Relaxed structures: C8H12O4

In C8H12O4, every O atom was replaced by S or Se. Each began in the structure of C8H12O4, and the atoms and the lattice relaxed within its symmetry.

C8H12O4 (P-1), relaxed in HSE06+D3 (VASP):
{"group": "P-1", "cell": {"a": 5.669, "b": 5.981, "c": 6.242, "alpha": 91.83, "beta": 111.53, "gamma": 101.24}, "sites": [["C", "2i", 0.0932, 0.7299, 0.9625], ["C", "2i", 0.1661, 0.7286, 0.3774], ["C", "2i", 0.1898, 0.38, 0.1551], ["C", "2i", 0.2461, 0.6427, 0.1866], ["H", "2i", 0.0406, 0.3322, 0.6598], ["H", "2i", 0.2103, 0.9154, 0.4024], ["H", "2i", 0.2668, 0.3157, 0.3226], ["H", "2i", 0.2759, 0.6666, 0.5381], ["H", "2i", 0.2891, 0.3285, 0.0472], ["H", "2i", 0.4556, 0.1342, 0.8212], ["O", "2i", 0.2, 0.8883, 0.8892], ["O", "2i", 0.485, 0.2762, 0.754]]}

C8H12O4 (P-1), relaxed in BEEF-vdW (VASP):
{"group": "P-1", "cell": {"a": 5.925, "b": 6.18, "c": 6.496, "alpha": 93.12, "beta": 111.92, "gamma": 100.98}, "sites": [["C", "2i", 0.0904, 0.7247, 0.9673], ["C", "2i", 0.1606, 0.726, 0.3718], ["C", "2i", 0.1843, 0.3841, 0.1502], ["C", "2i", 0.2376, 0.6415, 0.1853], ["H", "2i", 0.0368, 0.3389, 0.6645], ["H", "2i", 0.1979, 0.9073, 0.3951], ["H", "2i", 0.2593, 0.323, 0.3107], ["H", "2i", 0.2713, 0.6719, 0.5273], ["H", "2i", 0.2797, 0.3348, 0.0461], ["H", "2i", 0.4772, 0.1442, 0.8228], ["O", "2i", 0.1946, 0.8779, 0.8982], ["O", "2i", 0.4996, 0.2768, 0.7517]]}

C8H12O4 (P-1), relaxed in vdW-DF-cx (SIESTA):
{"group": "P-1", "cell": {"a": 5.708, "b": 5.972, "c": 6.285, "alpha": 91.63, "beta": 111.25, "gamma": 101.39}, "sites": [["C", "2i", 0.0946, 0.7336, 0.9624], ["C", "2i", 0.1656, 0.7266, 0.3794], ["C", "2i", 0.1918, 0.3755, 0.1539], ["C", "2i", 0.2484, 0.6427, 0.187], ["H", "2i", 0.0471, 0.3349, 0.6618], ["H", "2i", 0.2152, 0.9197, 0.4087], ["H", "2i", 0.2706, 0.3075, 0.3249], ["H", "2i", 0.2743, 0.6572, 0.5418], ["H", "2i", 0.2921, 0.3245, 0.0407], ["H", "2i", 0.4583, 0.1301, 0.8298], ["O", "2i", 0.2044, 0.8951, 0.8878], ["O", "2i", 0.4817, 0.2728, 0.7534]]}

C8H12S4 (P-1), relaxed in BEEF-vdW (VASP):
{"group": "P-1", "cell": {"a": 6.894, "b": 6.964, "c": 7.172, "alpha": 95.8, "beta": 115.93, "gamma": 97.34}, "sites": [["C", "2i", 0.0709, 0.6982, 0.9748], ["C", "2i", 0.1535, 0.6893, 0.3525], ["C", "2i", 0.1702, 0.394, 0.1197], ["C", "2i", 0.2146, 0.6245, 0.1746], ["H", "2i", 0.0168, 0.3725, 0.6889], ["H", "2i", 0.1795, 0.8493, 0.3871], ["H", "2i", 0.2338, 0.3548, 0.0084], ["H", "2i", 0.2588, 0.6375, 0.4948], ["H", "2i", 0.2621, 0.3365, 0.262], ["H", "2i", 0.4874, 0.8322, 0.1341], ["S", "2i", 0.1562, 0.858, 0.8635], ["S", "2i", 0.4878, 0.287, 0.7225]]}

C8H12S4 (P-1), relaxed in r2SCAN+D3(BJ)-ATM (our DFT code):
{"group": "P-1", "cell": {"a": 6.59, "b": 6.656, "c": 6.911, "alpha": 96.12, "beta": 115.97, "gamma": 96.09}, "sites": [["C", "2i", 0.0706, 0.7041, 0.974], ["C", "2i", 0.1607, 0.6899, 0.363], ["C", "2i", 0.1783, 0.3856, 0.1189], ["C", "2i", 0.2227, 0.6244, 0.1778], ["H", "2i", 0.0159, 0.3729, 0.679], ["H", "2i", 0.1869, 0.8564, 0.4015], ["H", "2i", 0.2415, 0.345, 0.0001], ["H", "2i", 0.2717, 0.6323, 0.5083], ["H", "2i", 0.2768, 0.3235, 0.2652], ["H", "2i", 0.4904, 0.8378, 0.1231], ["S", "2i", 0.1583, 0.8668, 0.8561], ["S", "2i", 0.471, 0.2844, 0.7218]]}

C8H12S4 (P-1), relaxed in vdW-DF-cx (SIESTA):
{"group": "P-1", "cell": {"a": 6.547, "b": 6.664, "c": 6.97, "alpha": 96.23, "beta": 116.8, "gamma": 95.44}, "sites": [["C", "2i", 0.0698, 0.705, 0.976], ["C", "2i", 0.1656, 0.6882, 0.3682], ["C", "2i", 0.1859, 0.3834, 0.1208], ["C", "2i", 0.2295, 0.6238, 0.183], ["H", "2i", 0.0198, 0.3748, 0.6788], ["H", "2i", 0.1944, 0.8601, 0.4104], ["H", "2i", 0.2518, 0.3437, 0.9989], ["H", "2i", 0.2799, 0.6255, 0.5177], ["H", "2i", 0.2889, 0.3162, 0.2706], ["H", "2i", 0.4788, 0.8409, 0.1152], ["S", "2i", 0.1611, 0.8685, 0.8578], ["S", "2i", 0.4604, 0.2805, 0.7173]]}
